Relaxed structures: Mg3Sn4GeO8

Hydrostatic pressure was applied to Mg3Sn4GeO8. The atoms and the lattice relaxed at each pressure.

Mg3Sn4GeO8 (Pm), unstable to distortion according to a learned potential, relaxed in r2SCAN+rVV10 (VASP):
{"group": "Pm", "cell": {"a": 6.146, "b": 3.35, "c": 12.276, "beta": 93.05}, "sites": [["Ge", "1a", 0.6967, 0, 0.1792], ["Mg", "1a", 0.018, 0, 0.9706], ["Mg", "1b", 0.4862, 0.5, 0.0028], ["Mg", "1b", 0.8341, 0.5, 0.732], ["O", "1a", 0.1193, 0, 0.1339], ["O", "1a", 0.2404, 0, 0.5822], ["O", "1a", 0.6843, 0, 0.0233], ["O", "1a", 0.9592, 0, 0.7901], ["O", "1b", 0.1856, 0.5, 0.9492], ["O", "1b", 0.503, 0.5, 0.167], ["O", "1b", 0.5101, 0.5, 0.7008], ["O", "1b", 0.8611, 0.5, 0.5732], ["Sn", "1a", 0.3187, 0, 0.784], ["Sn", "1a", 0.9503, 0, 0.4789], ["Sn", "1b", 0.1859, 0.5, 0.2333], ["Sn", "1b", 0.447, 0.5, 0.5335]]}

Mg3Sn4GeO8 (Pm), at 1.5 GPa, relaxed in rev-vdW-DF2 (VASP):
{"group": "Pm", "cell": {"a": 6.215, "b": 3.371, "c": 11.96, "beta": 92.86}, "sites": [["Ge", "1a", 0.6998, 0, 0.186], ["Mg", "1a", 0.0181, 0, 0.9706], ["Mg", "1b", 0.4892, 0.5, 0.0058], ["Mg", "1b", 0.8292, 0.5, 0.7328], ["O", "1a", 0.108, 0, 0.141], ["O", "1a", 0.2473, 0, 0.5701], ["O", "1a", 0.6828, 0, 0.0236], ["O", "1a", 0.9445, 0, 0.7944], ["O", "1b", 0.1918, 0.5, 0.951], ["O", "1b", 0.5019, 0.5, 0.1748], ["O", "1b", 0.5109, 0.5, 0.6982], ["O", "1b", 0.8687, 0.5, 0.5701], ["Sn", "1a", 0.3117, 0, 0.7785], ["Sn", "1a", 0.9516, 0, 0.4709], ["Sn", "1b", 0.187, 0.5, 0.2422], ["Sn", "1b", 0.4575, 0.5, 0.5239]]}

Mg3Sn4GeO8 (Pm), at 3 GPa, relaxed in rev-vdW-DF2 (VASP):
{"group": "Pm", "cell": {"a": 6.145, "b": 3.364, "c": 11.796, "beta": 92.72}, "sites": [["Ge", "1a", 0.7007, 0, 0.1893], ["Mg", "1a", 0.0149, 0, 0.9714], ["Mg", "1b", 0.4884, 0.5, 0.0064], ["Mg", "1b", 0.8312, 0.5, 0.7317], ["O", "1a", 0.1087, 0, 0.1432], ["O", "1a", 0.2479, 0, 0.5688], ["O", "1a", 0.6829, 0, 0.0246], ["O", "1a", 0.9477, 0, 0.7926], ["O", "1b", 0.1879, 0.5, 0.952], ["O", "1b", 0.5019, 0.5, 0.1776], ["O", "1b", 0.5104, 0.5, 0.697], ["O", "1b", 0.866, 0.5, 0.5669], ["Sn", "1a", 0.3163, 0, 0.7796], ["Sn", "1a", 0.9516, 0, 0.4668], ["Sn", "1b", 0.1847, 0.5, 0.2457], ["Sn", "1b", 0.4587, 0.5, 0.5202]]}

Mg3Sn4GeO8 (Pm), at 4.5 GPa, relaxed in rev-vdW-DF2 (VASP):
{"group": "Pm", "cell": {"a": 6.076, "b": 3.357, "c": 11.683, "beta": 92.67}, "sites": [["Ge", "1a", 0.7028, 0, 0.192], ["Mg", "1a", 0.0121, 0, 0.9715], ["Mg", "1b", 0.4867, 0.5, 0.0078], ["Mg", "1b", 0.8328, 0.5, 0.7308], ["O", "1a", 0.1154, 0, 0.1431], ["O", "1a", 0.2472, 0, 0.5681], ["O", "1a", 0.6825, 0, 0.0258], ["O", "1a", 0.9502, 0, 0.7911], ["O", "1b", 0.1844, 0.5, 0.9518], ["O", "1b", 0.5035, 0.5, 0.181], ["O", "1b", 0.5091, 0.5, 0.6961], ["O", "1b", 0.8626, 0.5, 0.5645], ["Sn", "1a", 0.3206, 0, 0.7813], ["Sn", "1a", 0.9503, 0, 0.4639], ["Sn", "1b", 0.182, 0.5, 0.2476], ["Sn", "1b", 0.458, 0.5, 0.5175]]}

Mg3Sn4GeO8 (Pm), at 6 GPa, relaxed in rev-vdW-DF2 (VASP):
{"group": "Pm", "cell": {"a": 5.866, "b": 3.263, "c": 11.956, "beta": 93.46}, "sites": [["Ge", "1a", 0.756, 0, 0.1946], ["Mg", "1a", 0.999, 0, 0.9667], ["Mg", "1b", 0.4645, 0.5, 0.0358], ["Mg", "1b", 0.8221, 0.5, 0.7225], ["O", "1a", 0.2015, 0, 0.5532], ["O", "1a", 0.2232, 0, 0.1273], ["O", "1a", 0.6875, 0, 0.0346], ["O", "1a", 0.9559, 0, 0.7859], ["O", "1b", 0.1801, 0.5, 0.9443], ["O", "1b", 0.4765, 0.5, 0.6896], ["O", "1b", 0.5605, 0.5, 0.2085], ["O", "1b", 0.828, 0.5, 0.5597], ["Sn", "1a", 0.3339, 0, 0.7984], ["Sn", "1a", 0.8961, 0, 0.4549], ["Sn", "1b", 0.1978, 0.5, 0.2435], ["Sn", "1b", 0.4173, 0.5, 0.5143]]}

Mg3Sn4GeO8 (Pm), at 6 GPa, relaxed in r2SCAN+rVV10 (VASP):
{"group": "Pm", "cell": {"a": 5.794, "b": 3.206, "c": 11.948, "beta": 94.02}, "sites": [["Ge", "1a", 0.7682, 0, 0.1975], ["Mg", "1a", 0.0043, 0, 0.9688], ["Mg", "1b", 0.4709, 0.5, 0.0382], ["Mg", "1b", 0.8158, 0.5, 0.7234], ["O", "1a", 0.1843, 0, 0.5429], ["O", "1a", 0.2407, 0, 0.1257], ["O", "1a", 0.6992, 0, 0.0394], ["O", "1a", 0.9671, 0, 0.7838], ["O", "1b", 0.1859, 0.5, 0.9425], ["O", "1b", 0.4589, 0.5, 0.6869], ["O", "1b", 0.5746, 0.5, 0.211], ["O", "1b", 0.8196, 0.5, 0.5624], ["Sn", "1a", 0.3388, 0, 0.8018], ["Sn", "1a", 0.8656, 0, 0.4547], ["Sn", "1b", 0.205, 0.5, 0.2426], ["Sn", "1b", 0.4011, 0.5, 0.5122]]}
